Relaxed structures: KNaTa2O6

In KNaTa2O6, one Na atom in 4 was replaced by Li, Ca or Pb. All runs used one cell of 40 atoms, in which the atoms and the lattice relaxed.

KNaTa2O6 (Fm-3m), relaxed in r2SCAN:
{"group": "Fm-3m", "cell": {"a": 7.936}, "sites": [["K", "4a", 0, 0, 0], ["Na", "4b", 0, 0, 0.5], ["O", "24d", 0, 0.25, 0.25], ["Ta", "8c", 0.25, 0.25, 0.25]]}

Li substituting for Na in KNaTa2O6 (Fm-3m), 1 in 4, relaxed in r2SCAN:
{"group": "P4mm", "cell": {"a": 7.917, "c": 7.982}, "sites": [["K", "1a", 0, 0, 0.0095], ["K", "1b", 0.5, 0.5, 0.0002], ["K", "2c", 0, 0.5, 0.4988], ["Li", "1a", 0, 0, 0.6296], ["Na", "1b", 0.5, 0.5, 0.5024], ["Na", "2c", 0, 0.5, 0.0243], ["O", "4d", 0.244, 0.244, 0.9912], ["O", "4d", 0.2641, 0.2641, 0.4928], ["O", "4e", 0, 0.2402, 0.7289], ["O", "4e", 0, 0.2532, 0.2459], ["O", "4f", 0.2457, 0.5, 0.7498], ["O", "4f", 0.2479, 0.5, 0.2319], ["Ta", "4d", 0.25, 0.25, 0.2554], ["Ta", "4d", 0.2506, 0.2506, 0.7536]]}

Li substituting for Na in KNaTa2O6 (Fm-3m), 1 in 4, relaxed in PBEsol:
{"group": "P4mm", "cell": {"a": 7.916, "c": 7.961}, "sites": [["K", "1a", 0, 0, 0.0099], ["K", "1b", 0.5, 0.5, 0.0003], ["K", "2c", 0, 0.5, 0.4985], ["Li", "1a", 0, 0, 0.63], ["Na", "1b", 0.5, 0.5, 0.498], ["Na", "2c", 0, 0.5, 0.0212], ["O", "4d", 0.244, 0.244, 0.9922], ["O", "4d", 0.2638, 0.2638, 0.4938], ["O", "4e", 0, 0.2404, 0.7295], ["O", "4e", 0, 0.253, 0.2464], ["O", "4f", 0.2452, 0.5, 0.7506], ["O", "4f", 0.2483, 0.5, 0.2327], ["Ta", "4d", 0.2498, 0.2498, 0.2543], ["Ta", "4d", 0.2507, 0.2507, 0.7525]]}

Ca substituting for Na in KNaTa2O6 (Fm-3m), 1 in 4, relaxed in r2SCAN:
{"group": "Pm-3m", "cell": {"a": 7.946}, "sites": [["Ca", "1b", 0.5, 0.5, 0.5], ["K", "1a", 0, 0, 0], ["K", "3c", 0, 0.5, 0.5], ["Na", "3d", 0, 0, 0.5], ["O", "12i", 0, 0.2509, 0.2509], ["O", "12j", 0.2547, 0.2547, 0.5], ["Ta", "8g", 0.2494, 0.2494, 0.2494]]}

Ca substituting for Na in KNaTa2O6 (Fm-3m), 1 in 4, relaxed in PBEsol:
{"group": "Pm-3m", "cell": {"a": 7.938}, "sites": [["Ca", "1b", 0.5, 0.5, 0.5], ["K", "1a", 0, 0, 0], ["K", "3c", 0, 0.5, 0.5], ["Na", "3d", 0, 0, 0.5], ["O", "12i", 0, 0.251, 0.251], ["O", "12j", 0.2549, 0.2549, 0.5], ["Ta", "8g", 0.2495, 0.2495, 0.2495]]}

Pb substituting for Na in KNaTa2O6 (Fm-3m), 1 in 4, relaxed in r2SCAN:
{"group": "Pm-3m", "cell": {"a": 7.962}, "sites": [["K", "1a", 0, 0, 0], ["K", "3c", 0, 0.5, 0.5], ["Na", "3d", 0, 0, 0.5], ["O", "12i", 0, 0.2498, 0.2498], ["O", "12j", 0.2511, 0.2511, 0.5], ["Pb", "1b", 0.5, 0.5, 0.5], ["Ta", "8g", 0.2485, 0.2485, 0.2485]]}

Pb substituting for Na in KNaTa2O6 (Fm-3m), 1 in 4, relaxed in PBEsol:
{"group": "Pm-3m", "cell": {"a": 7.954}, "sites": [["K", "1a", 0, 0, 0], ["K", "3c", 0, 0.5, 0.5], ["Na", "3d", 0, 0, 0.5], ["O", "12i", 0, 0.2499, 0.2499], ["O", "12j", 0.2513, 0.2513, 0.5], ["Pb", "1b", 0.5, 0.5, 0.5], ["Ta", "8g", 0.2486, 0.2486, 0.2486]]}
